Crystal record: Ti6V6CrCu2 (Fmmm)

Ti6V6CrCu2 was built from Ti2V2Mn (I4/mmm) by replacing Mn by Cu, then replacing 33.3% of the Cu by Cr in an ordered pattern.

How was it computed?
Structure relaxed by r2SCAN in our DFT code. Relaxed separately: the hybrid HSE06 (our DFT code), PBEsol (our DFT code) and the machine-learned potential MACE-MPA-0.

Computing times, on virtual CPUs of a shared AMD EPYC server
Method | k-points | One run
r2SCAN (our DFT code) | 8×8×8 | 2 min on 2 CPUs
r2SCAN (VASP) | 8×8×8 | not given
PBEsol (our DFT code) | 8×8×8 | 2.6 min on 1 CPU
r2SCAN+rVV10 (our DFT code) | 8×8×8 | 1.8 min on 2 CPUs
HSE06 (our DFT code) | 8×8×8 | 1.9 min on 16 CPUs
MACE-MPA-0 | n/a | under 1 s on 1 CPU
One run is the wall time to compute the 15-atom cell from scratch, at fixed geometry with those k-points, plus any analysis of its bands, orbitals and charges, which differs between methods.

The properties listed below are for a state with no moment on Cr. HSE06 tends to make a metal's bands too wide and its moments too large, so a GGA is often nearer to measurement. The density of states is a broadened average over interpolated bands, and can be 20% or more from the value at the Fermi level itself.

Where are the atoms?
data_Ti6V6CrCu2
_symmetry_space_group_name_H-M 'Fmmm'
_symmetry_Int_Tables_number 69
_cell_length_a 4.33
_cell_length_b 12.986
_cell_length_c 15.232
_cell_angle_alpha 90
_cell_angle_beta 90
_cell_angle_gamma 90
loop_
_atom_site_label
_atom_site_fract_x
_atom_site_fract_y
_atom_site_fract_z
Ti1 0 0 0.4006
Ti2 0 0.1623 0.1003
V1 0 0 0.2067
V2 0 0.1667 0.2911
Cr1 0 0 0
Cu1 0 0.3331 0

What does the calculation predict?
Formation energy (eV/atom): r2SCAN gives 0.011, HSE06 gives 0.080, PBEsol gives −0.017, MACE-MPA-0 gives −0.004
Volume per atom (Å³): r2SCAN gives 14.27, HSE06 gives 14.25, PBEsol gives 13.90, MACE-MPA-0 gives 14.36
Bulk modulus (GPa): MACE-MPA-0 gives 121
Density of states within 0.4 eV of E_F (states/eV per atom): r2SCAN gives 1.26, HSE06 gives 0.86, PBEsol gives 1.31

It has no band gap in r2SCAN, and the states at the Fermi level are mainly V d and Ti d. It has none in HSE06 either.

What is known of its stability?
At 0 K, PBEsol finds no imaginary vibration at the zone centre.